LaLu3Te4F4 (Imm2)

This crystal was built from LaSF (P63/mmc) by replacing 75% of the La by Lu in an ordered pattern, then replacing S by Te.

How was it computed?
Our DFT code relaxed the cell in r2SCAN, with our DFT code's soft PAW datasets, plane waves to 500 eV, Gaussian smearing of 0.02 eV. That geometry also served for the hybrid HSE06 (our DFT code). A copy was also relaxed with PBEsol (our DFT code).

Computing times, on virtual CPUs of a shared AMD EPYC server
Method | k-points | One run
r2SCAN (our DFT code) | 6×6×6 | 3.1 min on 1 CPU
PBEsol (our DFT code) | 6×6×6 | 1.9 min on 1 CPU
TASK (VASP) | 6×6×6 | not given
r2SCAN+D3(BJ)-ATM (our DFT code) | 6×6×6 | 2.8 min on 2 CPUs
HSE06 (our DFT code) | 4×4×4 | 70 s on 4 CPUs
DD-PBE0+SOC (our DFT code) | 4×4×4 | 3.6 min on 12 CPUs
One run is the wall time to compute the 12-atom cell from scratch, at fixed geometry with those k-points, plus any analysis of its bands, orbitals and charges, which differs between methods. One run of DD-PBE0+SOC (our DFT code) leaves out the run for its permittivity.

Spin-orbit coupling is left out of the properties listed below, though the crystal holds Te.

What does the calculation predict?
Band gap (eV): r2SCAN gives 1.27, HSE06 gives 1.61, PBEsol gives 0.76
Formation energy (eV/atom): r2SCAN gives −2.747, PBEsol gives −2.474
Volume per atom (Å³): r2SCAN gives 21.28, PBEsol gives 20.60
Bulk modulus (GPa): PBEsol gives 84

In r2SCAN the gap is direct; the valence edge is mainly Te p; the conduction edge is mainly Lu d and La d.

What is known of its stability?
At 0 K, r2SCAN finds no imaginary vibration at the zone centre, though the machine-learned potential SevenNet-0 finds a vibration that is very soft or unstable.

Where are the atoms?
The crystal is orthorhombic (Imm2). Its primitive cell in fractional coordinates:
a, b, c = 4.101, 7.092, 9.687 Å; α, β, γ = 111.47°, 102.22°, 90°
F 0.875 0.1869 0.75
F 0.375 0.7337 0.75
F 0.123 0.7884 0.246
F 0.627 0.2923 0.254
Te 0.0051 0.0108 0.0102
Te 0.5025 0.4934 0.0051
Te 0.2475 0.2383 0.4949
Te 0.7449 0.7507 0.4898
Lu 0.6237 0.957 0.2474
Lu 0.1263 0.4596 0.2526
Lu 0.375 0.045 0.75
La 0.875 0.5439 0.75